Relaxed structures: Nb2VTiN4

One point defect at a time was put into Nb2VTiN4: V vacancy; Nb-on-V antisite. The perfect cell has 32 atoms. Its lattice was held, and the atoms relaxed.

Nb2VTiN4 (P-3m1), relaxed in PBEsol (Quantum ESPRESSO):
{"group": "P-3m1", "cell": {"a": 2.889, "c": 10.939}, "sites": [["N", "2d", "1/3", "2/3", 0.6168], ["N", "2d", "1/3", "2/3", 0.8777], ["Nb", "2c", 0, 0, 0.2524], ["Ti", "1a", 0, 0, 0], ["V", "1b", 0, 0, 0.5]]}

A neutral V vacancy in Nb2VTiN4 (P-3m1), 32-atom cell, spin-polarized, relaxed in PBEsol (Quantum ESPRESSO):
{"group": "P-3m1", "cell": {"a": 5.779, "c": 10.939}, "sites": [["N", "2d", "1/3", "2/3", 0.6156], ["N", "2d", "1/3", "2/3", 0.8795], ["N", "6i", 0.1656, 0.3312, 0.1239], ["N", "6i", 0.1748, 0.3495, 0.382], ["Nb", "2c", 0, 0, 0.263], ["Nb", "6i", 0.0018, 0.5009, 0.2538], ["Ti", "1a", 0, 0, 0], ["Ti", "3e", 0, 0.5, 0], ["V", "3f", 0, 0.5, 0.5]]}

A neutral Nb-on-V antisite in Nb2VTiN4 (P-3m1), 32-atom cell, relaxed in PBEsol (Quantum ESPRESSO):
{"group": "P-3m1", "cell": {"a": 5.779, "c": 10.939}, "sites": [["N", "2d", "1/3", "2/3", 0.6178], ["N", "2d", "1/3", "2/3", 0.8788], ["N", "6i", 0.1672, 0.3344, 0.1208], ["N", "6i", 0.1699, 0.3398, 0.3786], ["Nb", "1b", 0, 0, 0.5], ["Nb", "2c", 0, 0, 0.2485], ["Nb", "6i", 0, 0.5, 0.7495], ["Ti", "1a", 0, 0, 0], ["Ti", "3e", 0, 0.5, 0], ["V", "3f", 0, 0.5, 0.5]]}
